Computed properties of Sb2GeO5 (Cmc21)

The starting structure is that of Bi2GeO5 (Cmc2_1), with Bi replaced by Sb.

The geometry is from PBEsol (GPAW, 800 eV cutoff) under symmetry constraints. Single-point runs followed with the hybrid HSE06@PBE (GPAW). Values from the machine-learned potential MACE-MPA-0+D3(BJ) follow a separate relaxation.

Computing times, on virtual CPUs of a shared server
Method | k-points | One run
PBEsol (GPAW) | 6×6×5 | 9.9 min on 8 CPUs
HSE06@PBE (GPAW) | 3×3×3 | 8.9 min on 6 CPUs
MACE-MPA-0+D3(BJ) | n/a | 1.2 s on 1 CPU
One run is the wall time to compute the 16-atom cell from scratch, at fixed geometry with those k-points, plus any analysis of its bands, orbitals and charges, which differs between methods.

In PBEsol, the valence edge lies off the points of symmetry and was only roughly located, which at times puts the hole mass 10% or more off.

Orthorhombic, Cmc21 (No. 36), with a = 16.065 Å, b = 5.224 Å, c = 5.365 Å
O 8b (0.2306, 0.061, 0.046), 8b (0.0923, 0.132, 0.367), 4a (0, 0.594, 0.487)
Ge 4a (0, 0.304, 0.305)
Sb 8b (0.3342, 0.295, 0.235)

Ge has 4 O at 1.77 to 1.80 Å; Sb has 5 O at 2.01 to 2.33 Å.

Band gap (eV): PBEsol gives 2.19, HSE06@PBE gives 3.38
Formation energy (eV/atom): PBEsol gives −1.446, MACE-MPA-0+D3(BJ) gives −1.627
Volume per atom (Å³): PBEsol gives 14.07, MACE-MPA-0+D3(BJ) gives 14.45
Bulk modulus (GPa): MACE-MPA-0+D3(BJ) gives 59
Harmonic-mean hole mass (m_e): PBEsol gives 2.27

In PBEsol the gap is indirect; the valence edge is mainly O p and Sb s; the conduction edge is mainly O p, Ge s and Sb p.

At 0 K, MACE-MPA-0+D3(BJ) finds no imaginary vibration in a supercell of 32 atoms.